Relaxed structures: Au

Films of Au with (10-10) faces were cut to different thicknesses. Each has the bulk's composition, and bare surfaces. The in-plane lattice was held at the bulk's, and all atoms relaxed.

The (10-10) surface of Au (P63/mmc), 5.0 Å film, relaxed in PBE (Quantum ESPRESSO):
4
Lattice="2.9113 0 0 0 4.899 0 0 0 16.3632" pbc="T T F"
Au 1.456 1.225 6.854
Au 0 3.674 6.854
Au 0 1.225 9.51
Au 1.456 3.674 9.51

The (10-10) surface of Au (P63/mmc), 10.1 Å film, relaxed in PBE (Quantum ESPRESSO):
8
Lattice="2.9113 0 0 0 4.899 0 0 0 21.4079" pbc="T T F"
Au 1.456 1.225 6.909
Au 0 3.674 6.907
Au 0 1.225 9.456
Au 1.456 3.674 9.455
Au 1.456 1.225 11.953
Au 0 3.674 11.952
Au 0 1.225 14.501
Au 1.456 3.674 14.499

The (10-10) surface of Au (P63/mmc), 15.1 Å film, relaxed in PBE (Quantum ESPRESSO):
12
Lattice="2.9113 0 0 0 4.899 0 0 0 26.4526" pbc="T T F"
Au 1.456 1.225 6.917
Au 0 3.674 6.93
Au 0 1.225 9.468
Au 1.456 3.674 9.488
Au 1.456 1.225 11.964
Au 0 3.674 11.988
Au 0 1.225 14.465
Au 1.456 3.674 14.489
Au 1.456 1.225 16.964
Au 0 3.674 16.985
Au 0 1.225 19.522
Au 1.456 3.674 19.536

The (10-10) surface of Au (P63/mmc), 20.2 Å film, relaxed in PBE (Quantum ESPRESSO):
16
Lattice="2.9113 0 0 0 4.899 0 0 0 31.4974" pbc="T T F"
Au 1.456 1.225 6.698
Au 0 3.674 7.065
Au 0 1.225 9.167
Au 1.456 3.674 9.759
Au 1.456 1.225 11.626
Au 0 3.674 12.329
Au 0 1.225 14.116
Au 1.456 3.674 14.865
Au 1.456 1.225 16.632
Au 0 3.674 17.381
Au 0 1.225 19.168
Au 1.456 3.674 19.871
Au 1.456 1.225 21.738
Au 0 3.674 22.33
Au 0 1.225 24.432
Au 1.456 3.674 24.799
